Relaxed structures: Mg6Pd2Cu

In Mg6Pd2Cu, one Cu atom in 4 was replaced by Fe or Au. All runs used one cell of 36 atoms, in which the atoms and the lattice relaxed.

Mg6Pd2Cu (P-3m1), relaxed in PBEsol:
{"group": "P-3m1", "cell": {"a": 4.571, "c": 8.571}, "sites": [["Cu", "1a", 0, 0, 0], ["Mg", "2c", 0, 0, 0.2971], ["Mg", "2d", "1/3", "2/3", 0.0887], ["Mg", "2d", "1/3", "2/3", 0.4364], ["Pd", "2d", "1/3", "2/3", 0.7581]]}

Mg6Pd2Cu (P-3m1), relaxed in r2SCAN+rVV10:
{"group": "P-3m1", "cell": {"a": 4.573, "c": 8.561}, "sites": [["Cu", "1a", 0, 0, 0], ["Mg", "2c", 0, 0, 0.2982], ["Mg", "2d", "1/3", "2/3", 0.0894], ["Mg", "2d", "1/3", "2/3", 0.4374], ["Pd", "2d", "1/3", "2/3", 0.7597]]}

Mg6Pd2Cu (P-3m1), relaxed in HSE06:
{"group": "P-3m1", "cell": {"a": 4.607, "c": 8.654}, "sites": [["Cu", "1a", 0, 0, 0], ["Mg", "2c", 0, 0, 0.2972], ["Mg", "2d", "1/3", "2/3", 0.5627], ["Mg", "2d", "1/3", "2/3", 0.9106], ["Pd", "2d", "1/3", "2/3", 0.2429]]}

Fe substituting for Cu in Mg6Pd2Cu (P-3m1), 1 in 4, spin-polarized, relaxed in r2SCAN:
{"group": "P-3m1", "cell": {"a": 9.192, "c": 8.572}, "sites": [["Cu", "3e", 0, 0.5, 0], ["Fe", "1a", 0, 0, 0], ["Mg", "2c", 0, 0, 0.3058], ["Mg", "2d", "1/3", "2/3", 0.0898], ["Mg", "2d", "1/3", "2/3", 0.4373], ["Mg", "6i", 0.0017, 0.5009, 0.2984], ["Mg", "6i", 0.1676, 0.3351, 0.5609], ["Mg", "6i", 0.169, 0.3379, 0.9095], ["Pd", "2d", "1/3", "2/3", 0.7576], ["Pd", "6i", 0.1642, 0.3285, 0.2371]]}

Fe substituting for Cu in Mg6Pd2Cu (P-3m1), 1 in 4, spin-polarized, relaxed in PBEsol:
{"group": "P-3m1", "cell": {"a": 9.145, "c": 8.546}, "sites": [["Cu", "3e", 0, 0.5, 0], ["Fe", "1a", 0, 0, 0], ["Mg", "2c", 0, 0, 0.302], ["Mg", "2d", "1/3", "2/3", 0.0882], ["Mg", "2d", "1/3", "2/3", 0.4358], ["Mg", "6i", 0.0008, 0.5004, 0.2976], ["Mg", "6i", 0.1667, 0.3333, 0.9106], ["Mg", "6i", 0.1674, 0.3348, 0.5623], ["Pd", "2d", "1/3", "2/3", 0.7578], ["Pd", "6i", 0.1651, 0.3302, 0.2389]]}

Fe substituting for Cu in Mg6Pd2Cu (P-3m1), 1 in 4, spin-polarized, relaxed in r2SCAN+rVV10:
{"group": "P-3m1", "cell": {"a": 9.164, "c": 8.539}, "sites": [["Cu", "3e", 0, 0.5, 0], ["Fe", "1a", 0, 0, 0], ["Mg", "2c", 0, 0, 0.3063], ["Mg", "2d", "1/3", "2/3", 0.5625], ["Mg", "2d", "1/3", "2/3", 0.9098], ["Mg", "6i", 0.0017, 0.5009, 0.701], ["Mg", "6i", 0.1675, 0.335, 0.4392], ["Mg", "6i", 0.169, 0.338, 0.0908], ["Pd", "2d", "1/3", "2/3", 0.2413], ["Pd", "6i", 0.1642, 0.3285, 0.7638]]}

Fe substituting for Cu in Mg6Pd2Cu (P-3m1), 1 in 4, spin-polarized, relaxed in HSE06:
{"group": "P-3m1", "cell": {"a": 9.237, "c": 8.635}, "sites": [["Cu", "3e", 0, 0.5, 0], ["Fe", "1a", 0, 0, 0], ["Mg", "2c", 0, 0, 0.3069], ["Mg", "2d", "1/3", "2/3", 0.0904], ["Mg", "2d", "1/3", "2/3", 0.4368], ["Mg", "6i", 0.002, 0.501, 0.298], ["Mg", "6i", 0.1678, 0.3355, 0.5601], ["Mg", "6i", 0.1707, 0.3414, 0.9078], ["Pd", "2d", "1/3", "2/3", 0.7544], ["Pd", "6i", 0.1639, 0.3278, 0.2368]]}

Au substituting for Cu in Mg6Pd2Cu (P-3m1), 1 in 4, relaxed in r2SCAN:
{"group": "P-3m1", "cell": {"a": 9.193, "c": 8.627}, "sites": [["Au", "1a", 0, 0, 0], ["Cu", "3e", 0, 0.5, 0], ["Mg", "2c", 0, 0, 0.3052], ["Mg", "2d", "1/3", "2/3", 0.0883], ["Mg", "2d", "1/3", "2/3", 0.4343], ["Mg", "6i", 0.0001, 0.5, 0.7031], ["Mg", "6i", 0.1677, 0.3353, 0.5617], ["Mg", "6i", 0.1684, 0.3369, 0.9097], ["Pd", "2d", "1/3", "2/3", 0.7547], ["Pd", "6i", 0.1676, 0.3351, 0.2431]]}

Au substituting for Cu in Mg6Pd2Cu (P-3m1), 1 in 4, relaxed in PBEsol:
{"group": "P-3m1", "cell": {"a": 9.161, "c": 8.604}, "sites": [["Au", "1a", 0, 0, 0], ["Cu", "3e", 0, 0.5, 0], ["Mg", "2c", 0, 0, 0.3053], ["Mg", "2d", "1/3", "2/3", 0.0876], ["Mg", "2d", "1/3", "2/3", 0.4331], ["Mg", "6i", 0, 0.5, 0.2962], ["Mg", "6i", 0.1678, 0.3356, 0.5623], ["Mg", "6i", 0.1685, 0.337, 0.91], ["Pd", "2d", "1/3", "2/3", 0.7536], ["Pd", "6i", 0.1674, 0.3347, 0.2432]]}

Au substituting for Cu in Mg6Pd2Cu (P-3m1), 1 in 4, relaxed in r2SCAN+rVV10:
{"group": "P-3m1", "cell": {"a": 9.164, "c": 8.591}, "sites": [["Au", "1a", 0, 0, 0], ["Cu", "3e", 0, 0.5, 0], ["Mg", "2c", 0, 0, 0.3059], ["Mg", "2d", "1/3", "2/3", 0.0884], ["Mg", "2d", "1/3", "2/3", 0.4344], ["Mg", "6i", 0, 0.5, 0.7025], ["Mg", "6i", 0.1677, 0.3354, 0.5614], ["Mg", "6i", 0.1685, 0.3369, 0.9094], ["Pd", "2d", "1/3", "2/3", 0.7557], ["Pd", "6i", 0.1675, 0.3349, 0.2417]]}

Au substituting for Cu in Mg6Pd2Cu (P-3m1), 1 in 4, relaxed in HSE06:
{"group": "P-3m1", "cell": {"a": 9.232, "c": 8.682}, "sites": [["Au", "1a", 0, 0, 0], ["Cu", "3e", 0, 0.5, 0], ["Mg", "2c", 0, 0, 0.3046], ["Mg", "2d", "1/3", "2/3", 0.0879], ["Mg", "2d", "1/3", "2/3", 0.4336], ["Mg", "6i", 0.0002, 0.5001, 0.7036], ["Mg", "6i", 0.1678, 0.3356, 0.5613], ["Mg", "6i", 0.168, 0.336, 0.9094], ["Pd", "2d", "1/3", "2/3", 0.7523], ["Pd", "6i", 0.1675, 0.3349, 0.2441]]}
